Relaxed structures: GeSi4

In GeSi4, one Ge atom in 6 was replaced by Al or Ga. All runs used one cell of 30 atoms, in which the atoms and the lattice relaxed.

GeSi4 (C2/m), relaxed in PBE (GPAW):
{"group": "C2/m", "cell": {"a": 6.773, "b": 3.912, "c": 16.104, "beta": 98.03}, "sites": [["Ge", "4i", 0.176, 0, 0.5282], ["Si", "4i", 0.0248, 0, 0.0743], ["Si", "4i", 0.0761, 0.5, 0.7284], ["Si", "4i", 0.1257, 0.5, 0.8771], ["Si", "4i", 0.2267, 0, 0.6802]]}

Al substituting for Ge in GeSi4 (C2/m), 1 in 6, relaxed in PBE (GPAW):
30
Lattice="-0.0022 6.7643 -0.0009 5.8547 3.3802 -0.0017 -1.9479 -1.1246 -16.0324" pbc="T T T"
Si 3.902 2.253 -14.853
Si 0.005 2.255 -14.844
Si 1.953 5.642 -14.845
Si 1.957 1.13 -14.066
Si -0.002 4.512 -14.077
Si 3.905 4.507 -14.077
Si 1.961 1.132 -11.697
Si -0.005 4.515 -11.704
Si 3.905 4.502 -11.705
Si 0.012 0.007 -10.923
Si 1.942 3.39 -10.925
Si 3.905 6.751 -10.926
Ge -0.018 -0.01 -8.506
Ge 1.972 3.373 -8.508
Ge 3.905 6.786 -8.509
Ge 0.002 2.255 -7.569
Ge 1.952 5.638 -7.57
Al 3.903 2.253 -7.487
Si 0.001 2.255 -5.125
Si 3.905 2.254 -5.059
Si 1.951 5.638 -5.126
Si 1.95 1.126 -4.329
Si 0.003 4.508 -4.33
Si 3.903 4.513 -4.331
Si 1.943 1.122 -1.957
Si 0.01 4.504 -1.958
Si 3.903 4.521 -1.959
Si -0.005 -0.003 -1.187
Si 1.957 3.379 -1.184
Si 3.902 6.77 -1.184

Ga substituting for Ge in GeSi4 (C2/m), 1 in 6, relaxed in PBE (GPAW):
30
Lattice="-0.0024 6.7626 -0.0009 5.853 3.3793 -0.0018 -1.9472 -1.1242 -16.017" pbc="T T T"
Si 0.005 2.254 -14.83
Si 3.902 2.253 -14.838
Si 1.953 5.64 -14.831
Si 1.956 1.129 -14.053
Si -0.001 4.511 -14.061
Si 3.904 4.506 -14.062
Si 1.959 1.131 -11.683
Si -0.004 4.513 -11.689
Si 3.904 4.502 -11.69
Si 0.01 0.006 -10.909
Si 1.944 3.388 -10.91
Si 3.904 6.752 -10.911
Ge -0.021 -0.012 -8.49
Ge 1.976 3.37 -8.492
Ge 3.904 6.789 -8.492
Ge 0.002 2.255 -7.56
Ge 1.951 5.637 -7.561
Ga 3.902 2.253 -7.485
Si 0.001 2.255 -5.12
Si 3.904 2.254 -5.075
Si 1.951 5.636 -5.121
Si 1.952 1.127 -4.33
Si 0 4.509 -4.331
Si 3.902 4.508 -4.332
Si 1.945 1.123 -1.959
Si 0.008 4.504 -1.959
Si 3.902 4.517 -1.96
Si -0.004 -0.002 -1.188
Si 1.956 3.378 -1.184
Si 3.901 6.767 -1.185
